Monoclinic Hg2Zn8S2Te7Se from first principles

Hg2Zn8S2Te7Se was modelled from CdZn4SSe4 (I-4m2; itself made from CdZn4Se5 by substitution) by replacing Cd by Hg, then replacing 87.5% of the Se by Te in an ordered pattern.

Method
VASP relaxed the cell in r2SCAN, with PBE PAW potentials (S, Zn, Se, Te, Hg), a 450 eV cutoff, Gaussian smearing of 0.02 eV. That geometry also served for the hybrid HSE06 (VASP).

Computing times, on virtual CPUs of a shared Intel Xeon server
Method | k-points | One run
r2SCAN (VASP) | 4×4×4 | 7.5 min on 16 CPUs
HSE06 (VASP) | 2×2×2 | 7.1 min on 16 CPUs
One run is the wall time to compute the 20-atom cell from scratch, at fixed geometry with those k-points, plus any analysis of its bands, orbitals and charges, which differs between methods.

Spin-orbit coupling is left out of the properties listed below, though the crystal holds Hg and Te. The formation energy's elemental references include the S8 molecule. Optical values are for the mean permittivity over polarisations, from direct transitions, broadened by 0.1 eV or more, and lack excitons, local fields and phonons. They have a k-mesh of their own (6×6×6), which can leave them a few per cent off. For HSE06 they come from the transitions of r2SCAN, all moved by the difference between the direct gaps, which can jump by a few tenths of an eV where that gap changes its k-point or its bands. The onset of absorption is not the band gap. In tests on known crystals, it was typically 23% too low in PBEsol and 8% too low in r2SCAN, but 9% too high with the hybrid HSE06.

Structure
The crystal is monoclinic, C2 (No. 5), with a = 6.017 Å, b = 30.151 Å, c = 6.009 Å, β = 90.1°. Its sites are S 2b (0, 0.9984, 1/2), 2a (0, 0.5001, 0); Zn 4c (0.264, 0.3575, 0.264), 4c (0.254, 0.9599, 0.245), 4c (0.249, 0.0385, 0.746), 4c (0.249, 0.1410, 0.246); Te 2b (0, 0.5902, 1/2), 2a (0, 0.0891, 0), 2b (0, 0.1918, 1/2), 2a (0, 0.6924, 0), 2a (0, 0.3107, 0), 2b (0, 0.4089, 1/2), 2a (0, 0.9087, 0); Se 2b (0, 0.8101, 1/2); Hg 4c (0.254, 0.2528, 0.744).

Stability
Its r2SCAN energy of mixing from HgZn4SSe4 and HgZn4STe4 in the I-4m2 structure is +8 meV/atom.

Properties
Property | Method and value
Band gap (eV) | r2SCAN gives 0.94, HSE06 gives 1.39
Formation energy (eV/atom) | r2SCAN gives −0.543
Volume per atom (Å³) | r2SCAN gives 27.26
Onset of strong absorption (10 per μm), in eV | r2SCAN gives 2.01, HSE06 gives 2.39

In r2SCAN the gap is direct in this ordered cell; the valence edge is mainly Te p; the conduction edge is mainly Zn s and Te s. PBEsol in the program VASP disagrees on the band gap, giving 0.47 eV. LDA in the program GPAW disagrees on the band gap, giving 0.52 eV.